Relaxed structures: WPd6Zn

In WPd6Zn, one Pd atom in 24 (next to 8 Pd, 2 W and 2 Zn) was replaced by Fe or Au. All runs used one cell of 32 atoms, in which the atoms and the lattice relaxed.

WPd6Zn (P4/mmm), relaxed in PBEsol:
{"group": "P4/mmm", "cell": {"a": 3.867, "c": 7.714}, "sites": [["Pd", "1c", 0.5, 0.5, 0], ["Pd", "1d", 0.5, 0.5, 0.5], ["Pd", "4i", 0, 0.5, 0.2441], ["W", "1a", 0, 0, 0], ["Zn", "1b", 0, 0, 0.5]]}

WPd6Zn (P4/mmm), relaxed in HSE06:
{"group": "P4/mmm", "cell": {"a": 3.879, "c": 7.803}, "sites": [["Pd", "1c", 0.5, 0.5, 0], ["Pd", "1d", 0.5, 0.5, 0.5], ["Pd", "4i", 0, 0.5, 0.2419], ["W", "1a", 0, 0, 0], ["Zn", "1b", 0, 0, 0.5]]}

WPd6Zn (P4/mmm), relaxed in HSE12s:
{"group": "P4/mmm", "cell": {"a": 3.872, "c": 7.805}, "sites": [["Pd", "1c", 0.5, 0.5, 0], ["Pd", "1d", 0.5, 0.5, 0.5], ["Pd", "4i", 0, 0.5, 0.2417], ["W", "1a", 0, 0, 0], ["Zn", "1b", 0, 0, 0.5]]}

Fe substituting for Pd (next to 8 Pd, 2 W and 2 Zn) in WPd6Zn (P4/mmm), 1 in 24, spin-polarized, relaxed in r2SCAN:
32
Lattice="0 7.7837 0 -7.7663 0 0 3.8832 3.8919 7.7421" pbc="T T T"
W 0 0.034 0.02
Pd -5.819 1.946 0.023
Pd -1.947 1.946 0.023
W -3.883 3.895 0.005
W 0 3.858 0.02
Pd -5.829 5.838 0.005
Pd -1.938 5.838 0.005
W -3.883 7.78 0.005
Fe 0 1.946 1.765
Pd -3.883 1.946 1.933
Pd -5.842 3.885 1.9
Pd -1.924 3.885 1.9
Pd -3.883 5.838 1.902
Pd 0 5.838 1.886
Pd -5.842 7.791 1.9
Pd -1.924 7.791 1.9
Pd -1.837 1.946 3.839
Pd 1.837 1.946 3.839
Zn -3.883 3.876 3.883
Zn 0 3.91 3.869
Pd -1.941 5.838 3.874
Pd 1.941 5.838 3.874
Zn -3.883 7.8 3.883
Zn 0 7.765 3.869
Pd -1.936 3.889 5.85
Pd 1.936 3.889 5.85
Pd -3.883 5.838 5.844
Pd -1.936 7.787 5.85
Pd 1.936 7.787 5.85
Pd -3.883 9.73 5.801
Pd 0 5.838 5.86
Pd 0 9.73 5.879

Fe substituting for Pd (next to 8 Pd, 2 W and 2 Zn) in WPd6Zn (P4/mmm), 1 in 24, spin-polarized, relaxed in PBEsol:
32
Lattice="0 7.7137 0 -7.7434 0 0 3.8717 3.8568 7.6756" pbc="T T T"
Pd -5.781 1.928 0.02
Pd -1.963 1.928 0.02
W -3.872 3.867 0.002
Pd -5.81 5.785 0.007
Pd -1.933 5.785 0.007
W -3.872 7.704 0.002
W 0 0.073 0.057
W 0 3.784 0.057
Fe 0 1.928 1.694
Pd -3.872 1.928 1.925
Pd -5.823 3.843 1.885
Pd -1.92 3.843 1.885
Pd -3.872 5.785 1.895
Pd 0 5.785 1.869
Pd -5.823 7.728 1.885
Pd -1.92 7.728 1.885
Pd -1.838 1.928 3.81
Pd 1.838 1.928 3.81
Zn 0 3.856 3.82
Pd -1.933 5.785 3.84
Pd 1.933 5.785 3.84
Zn 0 7.715 3.82
Zn -3.872 3.837 3.854
Zn -3.872 7.734 3.854
Pd -1.933 3.852 5.799
Pd 1.933 3.852 5.799
Pd -3.872 5.785 5.79
Pd 0 5.785 5.797
Pd -1.933 7.718 5.799
Pd 1.933 7.718 5.799
Pd -3.872 9.642 5.758
Pd 0 9.642 5.825

Au substituting for Pd (next to 8 Pd, 2 W and 2 Zn) in WPd6Zn (P4/mmm), 1 in 24, relaxed in r2SCAN:
32
Lattice="0 7.7955 0 -7.7563 0 0 3.8782 3.8978 7.8142" pbc="T T T"
W -3.878 0.001 -0.001
Pd -5.836 1.949 0
Pd -1.921 1.949 0
W -3.878 3.897 -0.001
Pd -3.878 1.949 1.888
Pd -5.812 3.909 1.9
Pd -1.945 3.909 1.9
Pd -3.878 5.847 1.901
Pd 0 5.847 1.894
Pd -5.812 7.784 1.9
Pd -1.945 7.784 1.9
Au 0 1.949 1.987
Zn -3.878 3.909 3.899
Zn 0 3.935 3.939
Pd -1.934 5.847 3.906
Pd 1.934 5.847 3.906
Zn -3.878 7.785 3.899
Zn 0 7.758 3.939
Pd -5.784 9.744 3.917
Pd -1.972 9.744 3.917
Pd -1.937 3.902 5.908
Pd 1.937 3.902 5.908
Pd -3.878 5.847 5.902
Pd 0 5.847 5.929
Pd -1.937 7.791 5.908
Pd 1.937 7.791 5.908
Pd -3.878 9.744 5.912
Pd 0 9.744 5.897
W -3.878 7.834 7.777
Pd -1.933 9.744 7.805
Pd 1.933 9.744 7.805
W -3.878 11.655 7.777

Au substituting for Pd (next to 8 Pd, 2 W and 2 Zn) in WPd6Zn (P4/mmm), 1 in 24, relaxed in PBEsol:
32
Lattice="0 7.7534 0 -7.7168 0 0 3.8584 3.8767 7.7486" pbc="T T T"
W -3.858 0.001 0
W -3.858 3.876 0
Pd -3.858 1.938 1.876
Pd -5.783 3.888 1.888
Pd -1.934 3.888 1.888
Pd -3.858 5.815 1.888
Pd 0 5.815 1.882
Pd -5.783 7.743 1.888
Pd -1.934 7.743 1.888
Au 0 1.938 1.965
Zn -3.858 3.886 3.868
Zn 0 3.912 3.903
Pd -1.926 5.815 3.874
Pd 1.926 5.815 3.874
Zn -3.858 7.744 3.868
Zn 0 7.719 3.903
Pd -5.758 9.692 3.883
Pd -1.959 9.692 3.883
Pd 0 9.692 5.845
Pd -1.927 3.88 5.856
Pd 1.927 3.88 5.856
Pd -3.858 5.815 5.852
Pd 0 5.815 5.874
Pd -1.927 7.75 5.856
Pd 1.927 7.75 5.856
Pd -3.858 9.692 5.86
Pd -1.945 5.815 7.746
Pd 1.945 5.815 7.746
W -3.858 7.79 7.713
Pd -1.923 9.692 7.741
Pd 1.923 9.692 7.741
W -3.858 11.594 7.713

Au substituting for Pd (next to 8 Pd, 2 W and 2 Zn) in WPd6Zn (P4/mmm), 1 in 24, relaxed in HSE06:
32
Lattice="0 7.7843 0 -7.7376 0 0 3.8688 3.8922 7.8407" pbc="T T T"
W -3.869 0.002 0
Pd -5.823 1.946 0.003
Pd -1.914 1.946 0.003
W -3.869 3.89 0
Pd -3.869 1.946 1.882
Pd -5.799 3.904 1.891
Pd -1.938 3.904 1.891
Pd -3.869 5.838 1.89
Pd 0 5.838 1.883
Pd -5.799 7.773 1.891
Pd -1.938 7.773 1.891
Au 0 1.946 1.98
Zn -3.869 3.904 3.911
Pd -1.93 5.838 3.92
Pd 1.93 5.838 3.92
Zn -3.869 7.773 3.911
Pd -5.777 9.73 3.929
Pd -1.96 9.73 3.929
Zn 0 3.93 3.953
Zn 0 7.747 3.953
Pd -1.933 3.897 5.945
Pd 1.933 3.897 5.945
Pd -3.869 5.838 5.938
Pd -1.933 7.779 5.945
Pd 1.933 7.779 5.945
Pd -3.869 9.73 5.942
Pd 0 9.73 5.936
Pd 0 5.838 5.967
W -3.869 7.828 7.798
Pd -1.931 9.73 7.83
Pd 1.931 9.73 7.83
W -3.869 11.633 7.798

Au substituting for Pd (next to 8 Pd, 2 W and 2 Zn) in WPd6Zn (P4/mmm), 1 in 24, relaxed in HSE12s:
32
Lattice="0 7.7739 0 -7.7237 0 0 3.8618 3.887 7.8414" pbc="T T T"
W -3.862 0.002 0
Pd -5.815 1.943 0.004
Pd -1.908 1.943 0.004
W -3.862 3.885 0
Pd -3.862 1.943 1.88
Pd -5.789 3.899 1.889
Pd -1.935 3.899 1.889
Pd -3.862 5.83 1.888
Pd 0 5.83 1.88
Pd -5.789 7.762 1.889
Pd -1.935 7.762 1.889
Au 0 1.943 1.982
Zn -3.862 3.899 3.911
Pd -1.925 5.83 3.92
Pd 1.925 5.83 3.92
Zn -3.862 7.761 3.911
Pd -5.767 9.717 3.93
Pd -1.957 9.717 3.93
Zn 0 3.926 3.955
Zn 0 7.735 3.955
Pd -1.929 3.892 5.947
Pd 1.929 3.892 5.947
Pd -3.862 5.83 5.939
Pd -1.929 7.769 5.947
Pd 1.929 7.769 5.947
Pd -3.862 9.717 5.944
Pd 0 9.717 5.938
Pd 0 5.83 5.971
W -3.862 7.819 7.798
Pd -1.927 9.717 7.829
Pd 1.927 9.717 7.829
W -3.862 11.615 7.798
